Relaxed structures: ZrBr

Biaxial strain was applied to ZrBr in the (0001) plane. Positive strain is tensile. The atoms and the rest of the lattice relaxed, so that the only stress is the imposed one.

ZrBr (R-3m), relaxed in vdW-DF-cx (SIESTA):
{"group": "R-3m", "cell": {"a": 3.475, "c": 27.906}, "sites": [["Br", "6c", 0, 0, 0.3901], ["Zr", "6c", 0, 0, 0.2084]]}

ZrBr (R-3m), +0.8% biaxial strain in the (0001) plane, relaxed in PBE+D3(BJ) (VASP):
{"group": "R-3m", "cell": {"a": 3.515, "c": 27.888}, "sites": [["Br", "6c", 0, 0, 0.3909], ["Zr", "6c", 0, 0, 0.2084]]}

ZrBr (R-3m), +0.8% biaxial strain in the (0001) plane, relaxed in vdW-DF-cx (SIESTA):
{"group": "R-3m", "cell": {"a": 3.503, "c": 27.797}, "sites": [["Br", "6c", 0, 0, 0.3902], ["Zr", "6c", 0, 0, 0.2084]]}

ZrBr (R-3m), +1.6% biaxial strain in the (0001) plane, relaxed in PBE+D3(BJ) (VASP):
{"group": "R-3m", "cell": {"a": 3.543, "c": 27.788}, "sites": [["Br", "6c", 0, 0, 0.391], ["Zr", "6c", 0, 0, 0.2084]]}

ZrBr (R-3m), +1.6% biaxial strain in the (0001) plane, relaxed in vdW-DF-cx (SIESTA):
{"group": "R-3m", "cell": {"a": 3.531, "c": 27.684}, "sites": [["Br", "6c", 0, 0, 0.3903], ["Zr", "6c", 0, 0, 0.2084]]}

ZrBr (R-3m), +2.4% biaxial strain in the (0001) plane, relaxed in PBE+D3(BJ) (VASP):
{"group": "R-3m", "cell": {"a": 3.571, "c": 27.685}, "sites": [["Br", "6c", 0, 0, 0.3912], ["Zr", "6c", 0, 0, 0.2084]]}

ZrBr (R-3m), +2.4% biaxial strain in the (0001) plane, relaxed in vdW-DF-cx (SIESTA):
{"group": "R-3m", "cell": {"a": 3.559, "c": 27.583}, "sites": [["Br", "6c", 0, 0, 0.3905], ["Zr", "6c", 0, 0, 0.2084]]}

ZrBr (R-3m), +2.4% biaxial strain in the (0001) plane, other dimensions held, relaxed in PBE+D3(BJ) (VASP):
{"group": "R-3m", "cell": {"a": 3.571, "c": 27.993}, "sites": [["Br", "6c", 0, 0, 0.3921], ["Zr", "6c", 0, 0, 0.208]]}

ZrBr (R-3m), +2.4% biaxial strain in the (0001) plane, other dimensions held, relaxed in vdW-DF-cx (SIESTA):
{"group": "R-3m", "cell": {"a": 3.559, "c": 27.907}, "sites": [["Br", "6c", 0, 0, 0.3915], ["Zr", "6c", 0, 0, 0.208]]}
